Crystal record: Ag4Br2I5Cl (Cm)

This crystal was modelled from Ag2BrCl3 (Pm) by replacing 83.3% of the Cl by I in an ordered pattern.

The geometry is from r2SCAN+D3(BJ) (our DFT code, 500 eV cutoff) under symmetry constraints. Single-point runs followed with the hybrid HSE06+D3(BJ) (VASP).

Computing times, on virtual CPUs of a shared AMD EPYC server
Method | k-points | One run
r2SCAN+D3(BJ) (our DFT code) | 5×5×5 | 2 min on 2 CPUs
HISS (our DFT code) | 5×5×5 | 1.8 min on 12 CPUs
HSE06+D3(BJ) (VASP) | 6×6×6 | not given
One run is the wall time to compute the 12-atom cell from scratch, at fixed geometry with those k-points, plus any analysis of its bands, orbitals and charges, which differs between methods. HSE06+D3(BJ) (VASP) takes its exact exchange from every second k-point along each axis.

The formation energy's elemental references include the Br2 molecule and the I2 molecule. HSE06+D3(BJ) tends to make a metal's bands too wide and its moments too large, so a GGA is often nearer to measurement. The density of states is a broadened average over interpolated bands, and can be 20% or more from the value at the Fermi level itself.

Formation energy (eV/atom): r2SCAN+D3(BJ) gives −0.443
Volume per atom (Å³): r2SCAN+D3(BJ) gives 31.24
Density of states within 0.4 eV of E_F (states/eV per atom): r2SCAN+D3(BJ) gives 0.50, HSE06+D3(BJ) gives 0.38

It has no band gap in r2SCAN+D3(BJ), and the states at the Fermi level are mainly I p and Ag d. It has none in HISS or HSE06+D3(BJ) either. The hybrid HSE06+D3(BJ) in our DFT code has no result, as its relaxation didn't settle in 14 steps.

At 0 K, r2SCAN+D3(BJ) finds no imaginary vibration at the zone centre. Its r2SCAN+D3(BJ) energy of mixing from Ag2BrCl3 and Ag2BrI3 in the Pm structure is −6 meV/atom.

The crystal is monoclinic (Cm). Its primitive cell in extended XYZ format, in Å:
12
Lattice="-3.8426 0 -6.6157 0 7.8805 0 7.1526 -3.9403 -0.0644" pbc="T T T"
I -0.038 0.003 -3.311
I -0.038 3.938 -3.311
I 1.303 -1.97 -6.638
I -2.076 1.97 -6.607
I 2.054 5.91 -0.07
Cl 5.499 1.97 -0.095
Br 3.387 3.89 -3.389
Br 3.387 0.051 -3.389
Ag 3.258 3.87 -6.64
Ag 3.258 0.07 -6.64
Ag 5.13 -1.97 -3.422
Ag 5.18 1.97 -3.293